Relaxed structures: BaLaAu2Sn2

In BaLaAu2Sn2, every Au atom was replaced by Cu, Ag or Cd. Each began in the structure of BaLaAu2Sn2, and the atoms and the lattice relaxed within its symmetry.

BaLaAu2Sn2 (P-3m1), relaxed in PBEsol:
{"group": "P-3m1", "cell": {"a": 4.828, "c": 8.204}, "sites": [["Au", "2d", "1/3", "2/3", 0.2984], ["Ba", "1a", 0, 0, 0], ["La", "1b", 0, 0, 0.5], ["Sn", "2d", "1/3", "2/3", 0.7127]]}

BaLaCu2Sn2 (P-3m1), relaxed in r2SCAN:
{"group": "P-3m1", "cell": {"a": 4.661, "c": 8.715}, "sites": [["Ba", "1a", 0, 0, 0], ["Cu", "2d", "1/3", "2/3", 0.2961], ["La", "1b", 0, 0, 0.5], ["Sn", "2d", "1/3", "2/3", 0.7187]]}

BaLaAg2Sn2 (P-3m1), relaxed in r2SCAN:
{"group": "P-3m1", "cell": {"a": 4.913, "c": 8.461}, "sites": [["Ag", "2d", "1/3", "2/3", 0.2961], ["Ba", "1a", 0, 0, 0], ["La", "1b", 0, 0, 0.5], ["Sn", "2d", "1/3", "2/3", 0.7122]]}

BaLaCd2Sn2 (P-3m1), relaxed in r2SCAN (doubtful: it relaxed to a cell whose proportions differ from the given one's by over 8%):
{"group": "P-3m1", "cell": {"a": 4.868, "c": 9.245}, "sites": [["Ba", "1a", 0, 0, 0], ["Cd", "2d", "1/3", "2/3", 0.3004], ["La", "1b", 0, 0, 0.5], ["Sn", "2d", "1/3", "2/3", 0.7386]]}

BaLaCd2Sn2 (P-3m1), held on the lattice of BaLaAu2Sn2, relaxed in PBEsol:
{"group": "P-3m1", "cell": {"a": 4.829, "c": 8.205}, "sites": [["Ba", "1a", 0, 0, 0], ["Cd", "2d", "1/3", "2/3", 0.3003], ["La", "1b", 0, 0, 0.5], ["Sn", "2d", "1/3", "2/3", 0.7381]]}

BaLaCd2Sn2 (P-3m1), held on the lattice of BaLaAu2Sn2, relaxed in r2SCAN:
{"group": "P-3m1", "cell": {"a": 4.827, "c": 8.595}, "sites": [["Ba", "1a", 0, 0, 0], ["Cd", "2d", "1/3", "2/3", 0.2986], ["La", "1b", 0, 0, 0.5], ["Sn", "2d", "1/3", "2/3", 0.7405]]}
